Relaxed structures: Sr2NI

Films of Sr2NI with (11-20) faces were cut to different thicknesses. Each has the bulk's composition, and bare surfaces. The in-plane lattice was held at the bulk's, and all atoms relaxed.

Sr2NI (R-3m), relaxed in PBEsol (Quantum ESPRESSO):
{"group": "R-3m", "cell": {"a": 3.958, "c": 23.032}, "sites": [["I", "3a", 0, 0, 0], ["N", "3b", 0, 0, 0.5], ["Sr", "6c", 0, 0, 0.2235]]}

The (11-20) surface of Sr2NI (R-3m), 4.0 Å film, relaxed in PBEsol (Quantum ESPRESSO):
8
Lattice="8.0102 -0.0005 0 -1.9555 6.571 0 0 0 14.9821" pbc="T T F"
I -0.978 3.285 6.078
Sr 2.146 1.312 6.637
Sr 3.909 5.259 6.637
N 4.005 0 7.405
N 3.027 3.285 7.577
Sr 4.886 1.973 8.346
Sr 1.168 4.597 8.346
I 0 0 8.904

The (11-20) surface of Sr2NI (R-3m), 5.9 Å film, relaxed in PBEsol (Quantum ESPRESSO):
12
Lattice="8.0102 -0.0005 0 -1.9555 6.571 0 0 0 16.9643" pbc="T T F"
I -0.978 3.285 6.032
Sr 2.299 1.536 6.578
Sr 3.756 5.035 6.578
N 4.005 0 6.913
I 0 0 8.482
Sr 5.059 1.612 8.482
N 3.027 3.285 8.482
Sr 0.996 4.958 8.482
N 4.005 0 10.051
Sr 2.299 1.536 10.387
Sr 3.756 5.035 10.387
I -0.978 3.285 10.932

The (11-20) surface of Sr2NI (R-3m), 7.9 Å film, relaxed in PBEsol (Quantum ESPRESSO):
16
Lattice="8.0102 -0.0005 0 -1.9555 6.571 0 0 0 18.9464" pbc="T T F"
I -0.978 3.285 5.998
Sr 2.3 1.487 6.484
Sr 3.755 5.083 6.484
N 4.005 0 7.196
N 3.027 3.285 7.946
I 0 0 8.283
Sr 4.969 1.767 8.457
Sr 1.086 4.804 8.457
Sr 2.064 1.518 10.489
Sr 3.991 5.052 10.489
I -0.978 3.285 10.663
N 4.005 0 11.001
N 3.027 3.285 11.75
Sr 4.733 1.798 12.462
Sr 1.322 4.773 12.462
I 0 0 12.949
